Relaxed structures: MgCd3STe3

In MgCd3STe3, every Cd atom was replaced by Zn or Hg. Each began in the structure of MgCd3STe3, and the atoms and the lattice relaxed within its symmetry.

MgCd3STe3 (R3m), relaxed in PBEsol (Quantum ESPRESSO):
{"group": "R3m", "cell": {"a": 4.467, "c": 43.828}, "sites": [["Cd", "3a", 0, 0, 0.2442], ["Cd", "3a", 0, 0, 0.5059], ["Cd", "3a", 0, 0, 0.7512], ["Mg", "3a", 0, 0, 0.9984], ["S", "3a", 0, 0, 0.1866], ["Te", "3a", 0, 0, 0.4416], ["Te", "3a", 0, 0, 0.6873], ["Te", "3a", 0, 0, 0.9349]]}

MgCd3STe3 (R3m), relaxed in LDA (SIESTA):
{"group": "R3m", "cell": {"a": 4.431, "c": 43.497}, "sites": [["Cd", "3a", 0, 0, 0.2486], ["Cd", "3a", 0, 0, 0.4939], ["Cd", "3a", 0, 0, 0.7562], ["Mg", "3a", 0, 0, 0.0017], ["S", "3a", 0, 0, 0.8136], ["Te", "3a", 0, 0, 0.0654], ["Te", "3a", 0, 0, 0.3125], ["Te", "3a", 0, 0, 0.5582]]}

MgZn3STe3 (R3m), relaxed in PBEsol (Quantum ESPRESSO):
{"group": "R3m", "cell": {"a": 4.219, "c": 41.813}, "sites": [["Mg", "3a", 0, 0, 0.9972], ["S", "3a", 0, 0, 0.1861], ["Te", "3a", 0, 0, 0.4428], ["Te", "3a", 0, 0, 0.6918], ["Te", "3a", 0, 0, 0.9309], ["Zn", "3a", 0, 0, 0.2414], ["Zn", "3a", 0, 0, 0.5056], ["Zn", "3a", 0, 0, 0.7543]]}

MgZn3STe3 (R3m), relaxed in LDA (SIESTA):
{"group": "R3m", "cell": {"a": 4.205, "c": 41.707}, "sites": [["Mg", "3a", 0, 0, 0.0028], ["S", "3a", 0, 0, 0.8141], ["Te", "3a", 0, 0, 0.069], ["Te", "3a", 0, 0, 0.3083], ["Te", "3a", 0, 0, 0.5571], ["Zn", "3a", 0, 0, 0.2458], ["Zn", "3a", 0, 0, 0.4943], ["Zn", "3a", 0, 0, 0.7587]]}

MgHg3STe3 (R3m), relaxed in LDA (SIESTA):
{"group": "R3m", "cell": {"a": 4.467, "c": 43.742}, "sites": [["Hg", "3a", 0, 0, 0.2492], ["Hg", "3a", 0, 0, 0.4935], ["Hg", "3a", 0, 0, 0.7558], ["Mg", "3a", 0, 0, 0.0015], ["S", "3a", 0, 0, 0.8136], ["Te", "3a", 0, 0, 0.065], ["Te", "3a", 0, 0, 0.3132], ["Te", "3a", 0, 0, 0.5583]]}

MgHg3STe3 (R3m), held on the lattice of MgCd3STe3, relaxed in r2SCAN (VASP):
{"group": "R3m", "cell": {"a": 4.502, "c": 44.11}, "sites": [["Hg", "3a", 0, 0, 0.2495], ["Hg", "3a", 0, 0, 0.4944], ["Hg", "3a", 0, 0, 0.7551], ["Mg", "3a", 0, 0, 0.0013], ["S", "3a", 0, 0, 0.813], ["Te", "3a", 0, 0, 0.0644], ["Te", "3a", 0, 0, 0.3135], ["Te", "3a", 0, 0, 0.5589]]}

MgHg3STe3 (R3m), held on the lattice of MgCd3STe3, relaxed in PBEsol (Quantum ESPRESSO):
{"group": "R3m", "cell": {"a": 4.467, "c": 43.828}, "sites": [["Hg", "3a", 0, 0, 0.2443], ["Hg", "3a", 0, 0, 0.5061], ["Hg", "3a", 0, 0, 0.7508], ["Mg", "3a", 0, 0, 0.9986], ["S", "3a", 0, 0, 0.1867], ["Te", "3a", 0, 0, 0.4415], ["Te", "3a", 0, 0, 0.6868], ["Te", "3a", 0, 0, 0.9353]]}

MgHg3STe3 (R3m), held on the lattice of MgCd3STe3, relaxed in LDA (SIESTA):
{"group": "R3m", "cell": {"a": 4.43, "c": 43.498}, "sites": [["Hg", "3a", 0, 0, 0.244], ["Hg", "3a", 0, 0, 0.5067], ["Hg", "3a", 0, 0, 0.7506], ["Mg", "3a", 0, 0, 0.9985], ["S", "3a", 0, 0, 0.1863], ["Te", "3a", 0, 0, 0.4419], ["Te", "3a", 0, 0, 0.6868], ["Te", "3a", 0, 0, 0.9352]]}
